Crystal record: Ba3Mn4Bi8 (P-1)

The starting structure is that of Li4Ba3Sn8 (C2/m), with Li replaced by Mn, and Sn replaced by Bi.

VASP relaxed the atoms and the lattice in PBE, with PBE PAW potentials (Mn_pv, Ba_sv_GW, Bi), a 520 eV cutoff, Gaussian smearing of 0.1 eV and 4×4×4 k-points along the computed cell's own vectors. The spins are collinear and spin–orbit coupling is left out, so no moment has an orbital part. An atom's moment is the part within a sphere round it, so the atoms' moments needn't add up to the cell's. In a test, such moments on V to Ni lay typically 0.2 to 0.4 μB from measured ordered moments. In a test, a search of spin orders like the one below ended with antiparallel spins for three in four known antiferromagnets, and with parallel ones for seven in eight ferromagnets.

Computing times, on virtual CPUs of a shared Intel Xeon server
Method | k-points | Work | Runs | Total CPU time
PBE (VASP) | 4×4×4 | 1 cell of 15 atoms, relaxed | 14 | 16 h
A total includes any relaxation, mostly from another method's geometry, and further runs for band edges, spin states, other properties or references, whose cells and meshes can differ.

The atoms moved far, or the cell changed much in shape, as it relaxed. So its bonds may not be those of the starting structure. The PBE formation energy is against the pure elements, each relaxed by the same method, and has no fitted corrections. In a test on known compounds, such values lay typically 0.05 eV per atom from measured enthalpies, and over 0.18 in one case of ten. It doesn't show whether the crystal is stable against other compounds.

Property | Method and value
Net spin moment of the 15-atom cell | PBE gives 0.00 μB
Formation energy | PBE gives −0.190 eV/atom
Volume | PBE gives 31.73 Å³ per atom

In PBE the state given has antiparallel spins that cancel, and no gap or one of under 0.1 eV. Its spins started with sizes of 4 μB on Mn. The crystal was first relaxed from a start with parallel spins, and two other patterns of signs were then tried at that geometry. The lower lay 2 meV per atom of Mn below the first state, so it was relaxed in its turn and is the one given. The first had parallel spins, with a net moment of 14.67 μB for this cell. So small a difference leaves the true order open. The relaxation kept the symmetry of the atoms and their starting spins. Any distortions of under 0.02 Å were then averaged out. The crystal started in the space group C2/m and ended in P-1. That change may belong to this one state at 0 K, and need not be seen in a sample.

The crystal is triclinic (P-1). Its 15-atom cell in extended XYZ format, in Å:
15
Lattice="9.5361 -3.5696 0.9082 9.5111 3.4968 0.8832 -0.3771 -0.0233 7.0375" pbc="T T T"
Mn 14.688 -0.055 7.352
Mn 3.982 -0.042 1.477
Mn 9.348 -2.181 4.433
Mn 9.322 2.084 4.395
Ba 5.961 -0.044 4.876
Ba 0 0 0
Ba 12.709 -0.052 3.953
Bi 12.446 1.602 7.369
Bi 6.224 -1.698 1.46
Bi 12.483 -1.8 7.408
Bi 2.186 -0.012 3.517
Bi 16.484 -0.084 5.311
Bi 9.229 -0.057 2.608
Bi 9.441 -0.04 6.22
Bi 6.188 1.704 1.421

Spin moments in μB, in the same order of atoms:
PBE: 3.56 −3.56 3.67 −3.67 0.00 0.00 0.00 0.00 0.00 0.04 0.04 −0.04 0.02 −0.02 −0.04